Computed properties of BAl6N6As (R3m)

BAl6N6As was derived from GaAl6P6As (R3m; itself made from AlP by substitution) by replacing Ga by B, then replacing P by N.

Method
The DFT code relaxed the cell in r2SCAN, with the DFT code's soft PAW datasets, plane waves to 500 eV, Gaussian smearing of 0.1 eV. A copy was also relaxed with the hybrid HSE06 and PBEsol.

Computing times, on virtual CPUs of a shared AMD EPYC server
Method | k-points | One run
r2SCAN | 11×11×11 | 3.7 min on 1 CPU
PBEsol | 11×11×11 | 2.1 min on 1 CPU
r2SCAN+SOC | 11×11×11 | 3.4 min on 8 CPUs
HSE06 | 10×10×10 | 75 s on 16 CPUs
One run is the wall time to compute the 14-atom cell from scratch, at fixed geometry with those k-points, plus any analysis of its bands, orbitals and charges, which differs between methods.

An atom moved by 1.2 Å as the cell relaxed, so its bonds may not be those that it was built with. A machine-learned potential finds that this structure, once disturbed, distorts and gains at least 84 meV per atom. HSE06 tends to make a metal's bands too wide and its moments too large, so a GGA is often nearer to measurement. The density of states is a broadened average over interpolated bands, and can be 20% or more from the value at the Fermi level itself.

Structure
The crystal is trigonal (R3m). Its primitive cell in extended XYZ format, in Å:
14
Lattice="-1.4999 2.5979 0 -1.4999 -2.5979 0 1.4999 0.866 20.7509" pbc="T T T"
Al 0 0 0.537
Al -1.5 -0.866 5.126
Al 0 0 7.671
Al -1.5 0.866 10.223
Al 0 1.732 16.178
Al 0 0 18.739
N -1.5 0.866 1.19
N -1.5 -0.866 3.239
N 0 0 5.795
N -1.5 0.866 8.331
N 0 0 16.863
N -1.5 0.866 19.413
B -1.5 0.866 2.712
As 0 1.732 13.677

Stability
At 0 K, r2SCAN finds no imaginary vibration at the zone centre, though the machine-learned potential PET-OMAD-S finds a vibration that is very soft or unstable.

Properties
Formation energy (eV/atom): r2SCAN gives −1.109, HSE06 gives −1.013, PBEsol gives −1.009
Volume per atom (Å³): r2SCAN gives 11.55, HSE06 gives 11.26, PBEsol gives 11.24
Density of states within 0.4 eV of E_F (states/eV per atom): r2SCAN gives 0.06, HSE06 gives 0.04, PBEsol gives 0.06
Highest phonon at Γ (cm⁻¹): r2SCAN gives 1122, PBEsol gives 1099

It has no band gap in r2SCAN. It has none in HSE06 either.